Relaxed structures: HfSnGe2O8

The amount of F in HfSnGe2O8 was varied, by putting it in place of one O atom (2-fold site) in cells of 24 and 12 atoms. In each cell the atoms and the lattice relaxed.

HfSnGe2O8 (I-4), relaxed in PBE (SIESTA):
{"group": "I-4", "cell": {"a": 4.912, "c": 10.815}, "sites": [["Ge", "2a", 0, 0, 0], ["Ge", "2c", 0, 0.5, 0.25], ["Hf", "2b", 0, 0, 0.5], ["O", "8g", 0.1772, 0.7699, 0.3341], ["O", "8g", 0.1851, 0.2652, 0.9186], ["Sn", "2d", 0, 0.5, 0.75]]}

F substituting for O (2-fold site) in HfSnGe2O8 (I-4), 6.25% F, relaxed in PBEsol (Quantum ESPRESSO):
24
Lattice="-5.3495 3.4378 -0.0461 5.3994 3.515 0.0616 -0.0699 -0.0157 -6.8618" pbc="T T T"
Hf -0.029 3.45 -6.808
Ge -0.027 6.91 -6.835
O -0.897 1.534 -6.574
O 1.672 2.127 -6.545
O -1.852 3.659 -5.569
O -4.54 3.077 -5.379
Sn -2.635 1.761 -5.208
Ge 2.662 1.776 -5.108
O 3.494 3.338 -4.779
F 0.708 3.775 -4.844
O -0.834 1.891 -3.863
O 1.748 1.395 -3.634
Hf -5.333 3.425 -3.478
O -0.876 5.053 -3.255
O 1.852 5.55 -3.269
Ge -0.343 3.394 -3.106
O 3.669 3.749 -1.988
O 0.899 3.292 -1.858
Sn 2.66 1.829 -1.693
Ge 2.679 5.198 -1.709
O -1.628 3.157 -1.611
O -4.447 3.64 -1.552
O -0.798 5.373 -0.229
O 1.884 4.878 -0.122

F substituting for O (2-fold site) in HfSnGe2O8 (I-4), 6.25% F, relaxed in PBE (SIESTA):
24
Lattice="-5.4561 3.4897 -0.0522 5.5008 3.5583 0.068 -0.078 -0.0158 -6.9849" pbc="T T T"
Ge -0.04 7.005 -6.959
Hf -0.033 3.498 -6.919
O -0.92 1.576 -6.717
O 1.692 2.149 -6.666
O -1.875 3.708 -5.665
O -4.642 3.151 -5.467
Sn -2.699 1.778 -5.308
Ge 2.701 1.793 -5.195
F 0.733 3.833 -4.963
O 3.585 3.372 -4.869
O -0.843 1.902 -3.917
O 1.769 1.413 -3.688
Hf -5.437 3.474 -3.548
O -0.897 5.129 -3.319
O 1.858 5.62 -3.324
Ge -0.358 3.439 -3.143
O 3.742 3.786 -2.018
O 0.902 3.338 -1.862
Sn 2.71 1.836 -1.714
Ge 2.723 5.259 -1.744
O -1.68 3.224 -1.639
O -4.547 3.7 -1.601
O -0.813 5.431 -0.24
O 1.892 4.957 -0.129

F substituting for O (2-fold site) in HfSnGe2O8 (I-4), 12.5% F, relaxed in PBEsol (Quantum ESPRESSO):
12
Lattice="-0.097 -3.5348 -3.488 0.0784 -3.4899 3.4434 -5.5567 -0.0367 -3.6009" pbc="T T T"
O -4.73 -3.826 -5.498
O -3.71 -2.131 -3.78
Hf -5.483 -3.563 -3.579
O -3.765 -4.879 -3.298
Ge -0.421 -3.628 -3.143
Ge -2.807 -5.326 -1.876
Sn -2.723 -1.673 -1.853
O -1.741 -3.846 -1.702
F -4.785 -3.228 -1.583
O -0.764 -1.611 -0.433
O -0.849 -5.425 0.176
O -1.761 -3.255 1.229

F substituting for O (2-fold site) in HfSnGe2O8 (I-4), 12.5% F, relaxed in PBE (SIESTA):
12
Lattice="-0.1204 -3.5682 -3.577 0.0898 -3.5195 3.528 -5.6994 -0.0478 -3.7152" pbc="T T T"
O -4.89 -3.866 -5.613
O -3.817 -2.158 -3.894
Hf -5.61 -3.603 -3.661
O -3.886 -4.959 -3.411
Ge -0.462 -3.672 -3.176
Ge -2.909 -5.386 -1.95
Sn -2.811 -1.708 -1.92
O -1.83 -3.867 -1.761
F -4.875 -3.241 -1.709
O -0.75 -1.63 -0.446
O -0.863 -5.465 0.158
O -1.782 -3.283 1.244
